Computed properties of SrCa3Rh (P-1)

The starting structure is a calculated one from the Alexandria database (agm003053244).

We optimised the atoms and lattice with plane-wave r2SCAN in our DFT code, keeping the symmetry. We then ran the hybrid HSE06 (our DFT code) on the result. For comparison we relaxed it with PBEsol (our DFT code) and the machine-learned potential MACE-MPA-0.

Computing times, on virtual CPUs of a shared AMD EPYC server
Method | k-points | One run
r2SCAN (our DFT code) | 5×5×5 | 1.7 min on 2 CPUs
r2SCAN (VASP) | 5×5×5 | not given
PBEsol (our DFT code) | 5×5×5 | 89 s on 1 CPU
SCAN+rVV10 (VASP) | 5×5×5 | not given
r2SCAN+SOC (our DFT code) | 5×5×5 | 98 s on 4 CPUs
HSE06 (our DFT code) | 5×5×5 | 95 s on 8 CPUs
MACE-MPA-0 | n/a | under 1 s on 1 CPU
One run is the wall time to compute the 10-atom cell from scratch, at fixed geometry with those k-points, plus any analysis of its bands, orbitals and charges, which differs between methods.

HSE06 tends to make a metal's bands too wide and its moments too large, so a GGA is often nearer to measurement. The density of states is a broadened average over interpolated bands, and can be 20% or more from the value at the Fermi level itself.

Property | r2SCAN | HSE06 | PBEsol | MACE-MPA-0
Formation energy (eV/atom) | −0.210 | n/a | −0.186 | −0.230
Volume per atom (Å³) | 36.02 | n/a | 34.25 | 36.07
Bulk modulus (GPa) | n/a | n/a | 22 | 22
Density of states at E_F (states/eV per atom) | 0.61 | 0.52 | 0.65 | n/a
Shear modulus (GPa) | n/a | n/a | 12 | 11
Debye temperature from elasticity (K) | n/a | n/a | 202 | 193
Highest phonon at Γ (cm⁻¹) | n/a | n/a | 226 | 210

It has no band gap in r2SCAN. It has none in HSE06 either.

At 0 K, PBEsol finds no imaginary vibration at the zone centre.

The crystal is triclinic, P-1 (No. 2), with a = 6.877 Å, b = 7.785 Å, c = 7.924 Å, α = 65.1°, β = 78.2°, γ = 69.8°. Its sites are Ca 1a (0, 0, 0), 1c (0, 1/2, 0), 2i (0.040, 0.265, 0.488), 2i (0.550, 0.281, 0.189); Sr 2i (0.490, 0.251, 0.712); Rh 2i (0.207, 0.595, 0.216).